Relaxed structures: InGaSb2

In InGaSb2, every Sb atom was replaced by P or Bi. Each began in the structure of InGaSb2, and the atoms and the lattice relaxed within its symmetry.

InGaSb2 (R3m), relaxed in r2SCAN (VASP):
{"group": "R3m", "cell": {"a": 4.489, "c": 88.207}, "sites": [["Ga", "3a", 0, 0, 0.125], ["Ga", "3a", 0, 0, 0.2479], ["Ga", "3a", 0, 0, 0.7521], ["Ga", "3a", 0, 0, 0.875], ["In", "3a", 0, 0, 0.377], ["In", "3a", 0, 0, 0.4999], ["In", "3a", 0, 0, 0.6228], ["In", "3a", 0, 0, 0.9999], ["Sb", "3a", 0, 0, 0.0948], ["Sb", "3a", 0, 0, 0.2177], ["Sb", "3a", 0, 0, 0.3449], ["Sb", "3a", 0, 0, 0.4677], ["Sb", "3a", 0, 0, 0.5906], ["Sb", "3a", 0, 0, 0.722], ["Sb", "3a", 0, 0, 0.8449], ["Sb", "3a", 0, 0, 0.9679]]}

InGaSb2 (R3m), relaxed in PBEsol (VASP):
{"group": "R3m", "cell": {"a": 4.469, "c": 87.686}, "sites": [["Ga", "3a", 0, 0, 0.1251], ["Ga", "3a", 0, 0, 0.2479], ["Ga", "3a", 0, 0, 0.7523], ["Ga", "3a", 0, 0, 0.8751], ["In", "3a", 0, 0, 0.377], ["In", "3a", 0, 0, 0.4998], ["In", "3a", 0, 0, 0.6227], ["In", "3a", 0, 0, 0.9998], ["Sb", "3a", 0, 0, 0.0948], ["Sb", "3a", 0, 0, 0.2177], ["Sb", "3a", 0, 0, 0.3449], ["Sb", "3a", 0, 0, 0.4677], ["Sb", "3a", 0, 0, 0.5905], ["Sb", "3a", 0, 0, 0.722], ["Sb", "3a", 0, 0, 0.8449], ["Sb", "3a", 0, 0, 0.9678]]}

InGaP2 (R3m), relaxed in r2SCAN (VASP):
{"group": "R3m", "cell": {"a": 4.01, "c": 78.953}, "sites": [["Ga", "3a", 0, 0, 0.1249], ["Ga", "3a", 0, 0, 0.2475], ["Ga", "3a", 0, 0, 0.7524], ["Ga", "3a", 0, 0, 0.8749], ["In", "3a", 0, 0, 0.3773], ["In", "3a", 0, 0, 0.4998], ["In", "3a", 0, 0, 0.6224], ["In", "3a", 0, 0, 0.9999], ["P", "3a", 0, 0, 0.095], ["P", "3a", 0, 0, 0.2175], ["P", "3a", 0, 0, 0.3452], ["P", "3a", 0, 0, 0.4675], ["P", "3a", 0, 0, 0.5901], ["P", "3a", 0, 0, 0.7226], ["P", "3a", 0, 0, 0.8452], ["P", "3a", 0, 0, 0.9678]]}

InGaBi2 (R3m), relaxed in r2SCAN (VASP):
{"group": "R3m", "cell": {"a": 4.639, "c": 90.961}, "sites": [["Bi", "3a", 0, 0, 0.0322], ["Bi", "3a", 0, 0, 0.1551], ["Bi", "3a", 0, 0, 0.2781], ["Bi", "3a", 0, 0, 0.4094], ["Bi", "3a", 0, 0, 0.5323], ["Bi", "3a", 0, 0, 0.6551], ["Bi", "3a", 0, 0, 0.7823], ["Bi", "3a", 0, 0, 0.9052], ["Ga", "3a", 0, 0, 0.1249], ["Ga", "3a", 0, 0, 0.2478], ["Ga", "3a", 0, 0, 0.752], ["Ga", "3a", 0, 0, 0.8749], ["In", "3a", 0, 0, 0.0002], ["In", "3a", 0, 0, 0.3773], ["In", "3a", 0, 0, 0.5002], ["In", "3a", 0, 0, 0.6231]]}

InGaBi2 (R3m), relaxed in PBEsol (VASP):
{"group": "R3m", "cell": {"a": 4.611, "c": 90.777}, "sites": [["Bi", "3a", 0, 0, 0.0948], ["Bi", "3a", 0, 0, 0.2177], ["Bi", "3a", 0, 0, 0.3449], ["Bi", "3a", 0, 0, 0.4677], ["Bi", "3a", 0, 0, 0.5906], ["Bi", "3a", 0, 0, 0.722], ["Bi", "3a", 0, 0, 0.845], ["Bi", "3a", 0, 0, 0.9678], ["Ga", "3a", 0, 0, 0.1252], ["Ga", "3a", 0, 0, 0.248], ["Ga", "3a", 0, 0, 0.7523], ["Ga", "3a", 0, 0, 0.8752], ["In", "3a", 0, 0, 0.3769], ["In", "3a", 0, 0, 0.4997], ["In", "3a", 0, 0, 0.6225], ["In", "3a", 0, 0, 0.9997]]}

InGaBi2 (R3m), held on the lattice of InGaSb2, relaxed in r2SCAN (VASP):
{"group": "R3m", "cell": {"a": 4.491, "c": 88.116}, "sites": [["Bi", "3a", 0, 0, 0.0323], ["Bi", "3a", 0, 0, 0.155], ["Bi", "3a", 0, 0, 0.2778], ["Bi", "3a", 0, 0, 0.4097], ["Bi", "3a", 0, 0, 0.5324], ["Bi", "3a", 0, 0, 0.655], ["Bi", "3a", 0, 0, 0.7825], ["Bi", "3a", 0, 0, 0.9051], ["Ga", "3a", 0, 0, 0.1247], ["Ga", "3a", 0, 0, 0.2475], ["Ga", "3a", 0, 0, 0.7521], ["Ga", "3a", 0, 0, 0.8747], ["In", "3a", 0, 0, 0.0003], ["In", "3a", 0, 0, 0.3776], ["In", "3a", 0, 0, 0.5003], ["In", "3a", 0, 0, 0.623]]}

InGaBi2 (R3m), held on the lattice of InGaSb2, relaxed in PBEsol (VASP):
{"group": "R3m", "cell": {"a": 4.476, "c": 87.489}, "sites": [["Bi", "3a", 0, 0, 0.0949], ["Bi", "3a", 0, 0, 0.2175], ["Bi", "3a", 0, 0, 0.345], ["Bi", "3a", 0, 0, 0.4675], ["Bi", "3a", 0, 0, 0.5902], ["Bi", "3a", 0, 0, 0.7223], ["Bi", "3a", 0, 0, 0.845], ["Bi", "3a", 0, 0, 0.9677], ["Ga", "3a", 0, 0, 0.1253], ["Ga", "3a", 0, 0, 0.248], ["Ga", "3a", 0, 0, 0.7527], ["Ga", "3a", 0, 0, 0.8753], ["In", "3a", 0, 0, 0.377], ["In", "3a", 0, 0, 0.4997], ["In", "3a", 0, 0, 0.6223], ["In", "3a", 0, 0, 0.9996]]}
